Relaxed structures: SrZnC2N4

One point defect at a time was put into SrZnC2N4: Zn vacancy; C-on-Zn antisite; Sr vacancy. The perfect cell has 32 atoms. Its lattice was held, and the atoms relaxed.

SrZnC2N4 (P21/m), relaxed in r2SCAN (our DFT code):
{"group": "P2_1/m", "cell": {"a": 3.602, "b": 6.367, "c": 10.143, "beta": 100.23}, "sites": [["C", "2a", 0, 0, 0], ["C", "2e", 0.271, 0.75, 0.5421], ["N", "2e", 0.2111, 0.75, 0.4221], ["N", "2e", 0.3341, 0.75, 0.6682], ["N", "4f", 0.0614, 0.506, 0.1227], ["Sr", "2e", 0.3782, 0.25, 0.7565], ["Zn", "2e", 0.12, 0.25, 0.2399]]}

SrZnC2N4 (P21/m), relaxed in SG4 (VASP):
{"group": "P2_1/m", "cell": {"a": 3.589, "b": 6.357, "c": 10.13, "beta": 100.2}, "sites": [["C", "2a", 0, 0, 0], ["C", "2e", 0.2704, 0.25, 0.541], ["N", "2e", 0.2102, 0.25, 0.4203], ["N", "2e", 0.3335, 0.25, 0.6677], ["N", "4f", 0.0618, 0.0065, 0.1232], ["Sr", "2e", 0.3784, 0.75, 0.757], ["Zn", "2e", 0.1205, 0.75, 0.2403]]}

A neutral Zn vacancy in SrZnC2N4 (P21/m), 32-atom cell, spin-polarized, relaxed in r2SCAN (our DFT code):
31
Lattice="-7.2043 0.0002 0 3.6022 -0.0001 6.3674 -1.8013 9.9821 0" pbc="T T T"
N -1.82 8.725 0
C -1.809 9.949 0.029
N -7.199 1.187 0.052
C -5.394 9.967 0.053
N -3.597 1.179 0.21
N 0.003 4.237 1.483
C -7.205 5.429 1.538
Zn -5.406 7.576 1.544
Sr -5.4 2.465 1.594
Sr -1.797 2.465 1.59
C -3.602 5.429 1.646
N -7.207 6.689 1.595
N -3.605 6.689 1.588
Zn -1.804 7.576 1.639
N -3.599 4.237 1.701
N 0.005 1.179 2.973
N -3.597 1.186 3.132
C -1.792 9.967 3.131
N -5.422 8.725 3.184
C -5.411 9.949 3.155
N -1.79 8.73 3.287
Zn -3.593 2.276 4.776
N -2.034 3.386 4.776
N 2.038 3.37 4.776
C -5.259 4.594 4.776
C -1.951 4.61 4.776
N -5.37 5.802 4.776
N -1.846 5.82 4.776
Sr 0.004 7.534 4.776
Sr -3.615 7.625 4.776
N -1.79 8.73 6.264

A neutral Zn vacancy in SrZnC2N4 (P21/m), 32-atom cell, spin-polarized, relaxed in PBEsol (our DFT code) (doubtful):
31
Lattice="-7.1474 0.0003 0 3.5737 -0.0002 6.3276 -1.7873 9.9693 0" pbc="T T T"
N -7.149 1.207 0.023
C -1.79 9.95 0.01
C -5.358 9.937 0.091
N -3.571 1.165 0.262
N -0.001 4.201 1.419
C -7.148 5.399 1.486
Zn -5.36 7.567 1.545
Sr -5.361 2.441 1.579
Sr -1.787 2.441 1.584
N -7.147 6.663 1.553
N -3.573 6.663 1.61
Zn -1.787 7.567 1.619
N -3.574 4.201 1.745
C -3.574 5.398 1.678
N 0.003 1.165 2.902
N -3.575 1.207 3.141
C -1.784 9.937 3.073
N -5.363 8.72 3.173
N -1.784 8.696 3.248
C -5.363 9.95 3.154
Zn -3.577 2.342 4.746
N -1.98 3.386 4.746
N 1.974 3.388 4.746
C -5.262 4.618 4.746
C -1.888 4.615 4.746
N -5.377 5.834 4.746
N -1.769 5.831 4.746
Sr -3.568 7.576 4.746
Sr -0.003 7.577 4.746
N -1.784 8.696 6.244
N 1.784 8.72 6.318

A neutral C-on-Zn antisite in SrZnC2N4 (P21/m), 32-atom cell, relaxed in r2SCAN (our DFT code):
32
Lattice="-7.2043 0.0002 0 3.6022 -0.0001 6.3674 -1.8013 9.9821 0" pbc="T T T"
C -0.064 0.011 0.036
N -7.191 1.235 0.138
Sr -5.153 2.535 1.14
Zn -5.488 7.796 1.478
N -7.016 4.328 1.561
N -3.414 4.328 1.622
C -7.17 5.521 1.574
C -3.567 5.521 1.61
N -7.296 6.777 1.583
N -3.694 6.777 1.6
Zn -1.886 7.796 1.705
Sr -1.551 2.534 2.044
N -3.589 1.235 3.046
C -3.667 0.011 3.148
N -5.537 8.777 3.244
N -1.949 8.892 3.337
N 0.456 1.278 3.604
C -1.735 9.962 3.992
C 0.736 1.892 4.776
Zn -3.64 2.26 4.776
N 1.596 3 4.776
N -2.018 3.316 4.776
C 1.455 4.272 4.776
C -2.006 4.56 4.776
N 1.522 5.451 4.776
N -1.942 5.766 4.776
Sr -3.745 7.491 4.776
Sr -0.138 7.487 4.776
C -1.735 9.962 5.559
N 0.456 1.278 5.948
N -1.949 8.892 6.214
N 1.667 8.776 6.307

A neutral C-on-Zn antisite in SrZnC2N4 (P21/m), 32-atom cell, relaxed in PBEsol (our DFT code):
32
Lattice="-7.1474 0.0003 0 3.5737 -0.0002 6.3276 -1.7873 9.9693 0" pbc="T T T"
C -0.067 0.017 0.035
N -7.149 1.248 0.142
Sr -5.118 2.532 1.129
Zn -5.436 7.781 1.47
N -6.958 4.303 1.557
N -3.384 4.303 1.607
C -7.108 5.503 1.567
C -3.534 5.503 1.597
N -7.231 6.764 1.575
N -3.657 6.764 1.589
Zn -1.862 7.781 1.693
Sr -1.544 2.532 2.035
N -3.576 1.248 3.022
C -3.641 0.017 3.129
N -5.485 8.764 3.227
N -1.928 8.861 3.32
N 0.442 1.273 3.572
C -1.72 9.945 3.964
C 0.718 1.895 4.746
Zn -3.617 2.264 4.746
N 1.568 3.005 4.746
N -1.999 3.311 4.746
C 1.439 4.281 4.746
C -1.987 4.562 4.746
N 1.512 5.467 4.746
N -1.921 5.773 4.746
Sr -3.707 7.487 4.746
Sr -0.134 7.487 4.746
C -1.72 9.945 5.527
N 0.442 1.273 5.92
N -1.928 8.861 6.172
N 1.663 8.763 6.265

A neutral C-on-Zn antisite in SrZnC2N4 (P21/m), 32-atom cell, relaxed in SG4 (VASP):
32
Lattice="-7.177 0 0 3.5885 0 6.3567 -1.7943 9.9696 0" pbc="T T T"
C -0.068 0.017 0.036
N -7.184 1.247 0.143
Sr -5.144 2.538 1.125
Zn -5.455 7.785 1.475
N -6.993 4.308 1.564
N -3.404 4.308 1.614
C -7.137 5.508 1.575
C -3.549 5.508 1.604
N -7.256 6.767 1.583
N -3.668 6.767 1.595
Zn -1.866 7.785 1.704
Sr -1.556 2.538 2.053
N -3.596 1.247 3.035
C -3.656 0.017 3.142
N -5.502 8.765 3.24
N -1.929 8.86 3.34
N 0.444 1.269 3.595
C -1.722 9.943 3.987
C 0.722 1.89 4.768
Zn -3.64 2.26 4.768
N 1.567 3 4.768
N -2.019 3.312 4.768
C 1.445 4.273 4.768
C -2 4.561 4.768
N 1.521 5.458 4.768
N -1.925 5.77 4.768
Sr -3.715 7.489 4.768
Sr -0.13 7.485 4.768
C -1.722 9.943 5.548
N 0.444 1.269 5.94
N -1.929 8.86 6.195
N 1.675 8.765 6.295

A neutral Sr vacancy in SrZnC2N4 (P21/m), 32-atom cell, spin-polarized, relaxed in r2SCAN (our DFT code):
31
Lattice="-7.2043 0.0002 0 3.6022 -0.0001 6.3674 -1.8013 9.9821 0" pbc="T T T"
C -7.183 0.018 0.035
C -3.613 0.027 0.033
N -7.278 1.252 0.038
N -3.542 1.263 0.036
N -5.509 8.806 0.054
N -1.661 8.798 0.056
N -7.194 6.629 1.406
Sr -5.408 2.419 1.524
C -7.201 5.38 1.489
N -3.609 4.181 1.63
N -0.007 4.181 1.553
Zn -5.393 7.546 1.59
Zn -1.791 7.546 1.594
Sr -1.806 2.419 1.659
C -3.599 5.38 1.695
N -3.592 6.629 1.778
C -3.581 0.018 3.149
N -3.676 1.252 3.146
N 0.06 1.263 3.148
N -5.263 8.798 3.128
N -1.907 8.806 3.13
C -0.011 0.027 3.151
Zn -3.632 2.37 4.776
Zn 0.013 2.392 4.776
N -1.807 3.252 4.776
N 1.79 3.332 4.776
C -1.849 4.528 4.776
C 1.819 4.602 4.776
N -1.898 5.713 4.776
N -5.355 5.789 4.776
Sr -3.578 7.579 4.776

A neutral Sr vacancy in SrZnC2N4 (P21/m), 32-atom cell, spin-polarized, relaxed in PBEsol (our DFT code):
31
Lattice="-7.1474 0.0003 0 3.5737 -0.0002 6.3276 -1.7873 9.9693 0" pbc="T T T"
C -7.108 0.019 0.038
C -3.609 0.026 0.039
N -7.186 1.26 0.043
N -3.539 1.267 0.042
N -5.485 8.786 0.057
N -1.65 8.779 0.055
N -7.144 6.62 1.416
C -7.147 5.366 1.491
Sr -5.363 2.421 1.556
Sr -1.789 2.421 1.607
N -3.577 4.16 1.612
N -0.003 4.16 1.552
Zn -5.359 7.535 1.58
Zn -1.785 7.535 1.583
C -3.573 5.365 1.672
N -3.571 6.619 1.748
C -3.534 0.019 3.125
C -0.035 0.026 3.125
N -3.613 1.259 3.12
N 0.035 1.267 3.122
N -5.224 8.779 3.109
N -1.911 8.786 3.107
Zn -3.594 2.373 4.746
Zn 0.014 2.393 4.746
N -1.788 3.265 4.746
N 1.783 3.308 4.746
C -1.834 4.546 4.746
C 1.821 4.586 4.746
N -1.886 5.736 4.746
N -5.282 5.778 4.746
Sr -3.561 7.566 4.746
